BaHfAs2 (R-3m)

The starting structure is a calculated one from the Alexandria database (agm001960578).

We optimised the atoms and lattice with plane-wave r2SCAN in our DFT code, keeping the symmetry. We then ran LDA (GPAW) on the result. For comparison we relaxed it with PBEsol (our DFT code) and the machine-learned potential PET-OMat-S.

Computing times, on virtual CPUs of a shared AMD EPYC server
Method | k-points | One run
r2SCAN (our DFT code) | 10×10×10 | 85 s on 1 CPU
r2SCAN (VASP) | 10×10×10 | not given
PBEsol (our DFT code) | 10×10×10 | 34 s on 1 CPU
LDA (GPAW) | 10×10×10 | not given
mBEEF (VASP) | 10×10×10 | not given
r2SCAN+SOC (our DFT code) | 10×10×10 | 1.7 min on 2 CPUs
HSE06 (our DFT code) | 10×10×10 | 53 s on 12 CPUs
HISS+SOC (our DFT code) | 10×10×10 | 3.6 min on 16 CPUs
PET-OMat-S | n/a | under 1 s on 1 CPU
One run is the wall time to compute the 4-atom cell from scratch, at fixed geometry with those k-points, plus any analysis of its bands, orbitals and charges, which differs between methods.

The Fermi velocity is from interpolated bands, which at times puts it 10 to 20% too low. The density of states is a broadened average over interpolated bands, and can be 20% or more from the value at the Fermi level itself.

data_BaHfAs2
_symmetry_space_group_name_H-M 'R-3m'
_symmetry_Int_Tables_number 166
_cell_length_a 4.081
_cell_length_b 4.081
_cell_length_c 22.141
_cell_angle_alpha 90
_cell_angle_beta 90
_cell_angle_gamma 120
loop_
_atom_site_label
_atom_site_fract_x
_atom_site_fract_y
_atom_site_fract_z
As1 0 0 0.2324
Ba1 0 0 0
Hf1 0 0 0.5

Property | r2SCAN | PBEsol | PET-OMat-S | LDA
Formation energy (eV/atom) | −1.281 | −1.076 | −1.033 | n/a
Volume per atom (Å³) | 26.61 | 25.55 | 26.96 | n/a
Bulk modulus (GPa) | n/a | 70 | 65 | n/a
Density of states at E_F (states/eV per atom) | 0.13 | 0.19 | n/a | 0.19
Shear modulus (GPa) | n/a | 40 | 38 | n/a
Debye temperature from elasticity (K) | n/a | 259 | 252 | n/a
Highest phonon at Γ (cm⁻¹) | n/a | 195 | 190 | n/a
Mean Fermi velocity (10⁵ m/s) | n/a | 5.9 | n/a | 5.7

It has no band gap in r2SCAN, and the states at the Fermi level are mainly As p and Hf d. It has none in HSE06 or HISS+SOC either.

At 0 K, PBEsol finds no imaginary vibration at the zone centre.